Magnetic moments of Cr7SbO12 (Cm)

The starting structure is that of BiMn7O12 (Cm), with Mn replaced by Cr, and Bi replaced by Sb.

VASP relaxed the atoms and the lattice in PBE+U, with PBE PAW potentials (O, Cr_pv, Sb), a 520 eV cutoff, Gaussian smearing of 0.05 eV, U = 3.7 eV on Cr d and 4×4×4 k-points along the computed cell's own vectors. r2SCAN was run once at that geometry, with no U, from the same starting spins. Its potential for Cr has the 3p shell in the core. The spins are collinear and spin–orbit coupling is left out, so no moment has an orbital part. An atom's moment is the part within a sphere round it, so the atoms' moments needn't add up to the cell's. In a test, such moments on V to Ni lay typically 0.2 to 0.4 μB from measured ordered moments. In a test, a search of spin orders like the one below ended with antiparallel spins for three in four known antiferromagnets, and with parallel ones for seven in eight ferromagnets.

Computing times, on virtual CPUs of a shared Intel Xeon server
Method | k-points | Work | Runs | Total CPU time
PBE+U (VASP) | 4×4×4 | 1 cell of 20 atoms, relaxed | 6 | 2.7 h
r2SCAN (VASP) | 4×4×4 | 1 cell of 20 atoms, fixed geometry | 1 | 56 min
A total includes any relaxation, mostly from another method's geometry, and further runs for band edges, spin states, other properties or references, whose cells and meshes can differ.

A machine-learned potential finds that the relaxed structure, once disturbed, distorts and gains about 11 meV per atom or more. The PBE+U formation energy is against the pure elements, each relaxed by the same method but with no U on Cr. It includes the fitted corrections of Wang et al. (2021) that the Materials Project uses: −0.687 eV for each O and −1.999 eV for each Cr. In a test on known compounds, such values lay typically 0.05 eV per atom from measured enthalpies, and over 0.18 in one case of ten. It doesn't show whether the crystal is stable against other compounds.

The crystal is monoclinic, Cm (No. 8), with a = 10.502 Å, b = 7.535 Å, c = 7.515 Å, β = 134.0°. These and the sites are of the conventional cell, and the computed one has 20 atoms.

Element | Site | Position | Spin moment in PBE+U (μB) | Spin moment in r2SCAN (μB)
O | 2a | 0.3064, 0, 0.4645 | −0.02 | 0.02
O | 2a | 0.3512, 0, 0.1199 | −0.11 | −0.09
O | 2a | 0.7166, 0, 0.5405 | −0.02 | 0.00
O | 2a | 0.6807, 0, 0.8613 | −0.05 | −0.02
O | 4b | 0.1975, 0.3243, 0.2020 | −0.06 | −0.04
O | 4b | 0.0002, 0.1708, 0.7047 | −0.05 | −0.02
O | 4b | 0.3361, 0.2068, 0.8302 | −0.05 | −0.02
O | 4b | 0.4989, 0.3023, 0.3392 | −0.10 | −0.08
Cr | 2a | 0.5041, 0, 0.4852 | 3.08 | 3.11
Cr | 2a | 0.4964, 0, 0.0134 | 3.05 | 3.03
Cr | 2a | 0.9242, 0, 0.4307 | 3.03 | 2.97
Cr | 4b | 0.2453, 0.2327, 0.4943 | 2.94 | 2.88
Cr | 4b | 0.2543, 0.2513, 0.9991 | 2.98 | 2.93
Sb | 2a | 0.9621, 0, 0.9035 | 0.03 | 0.03

Net spin moment of the 20-atom cell: PBE+U gives 21.00 μB, r2SCAN gives 20.99 μB
Formation energy: PBE+U gives −2.109 eV/atom
Volume: PBE+U gives 10.70 Å³ per atom

In PBE+U the state given has parallel spins, and a gap at the computed k-points. Its spins started with sizes of 4 μB on Cr. The crystal was first relaxed from a start with parallel spins, and two other patterns of signs were then tried at that geometry. The first state is the one given. The nearest other had antiparallel spins that don't cancel, with a net moment of 3.00 μB for this cell, and lay 10 meV per atom of Cr above it. So small a difference leaves the true order open. The relaxation kept the symmetry of the atoms and their starting spins. Any distortions of under 0.02 Å were then averaged out.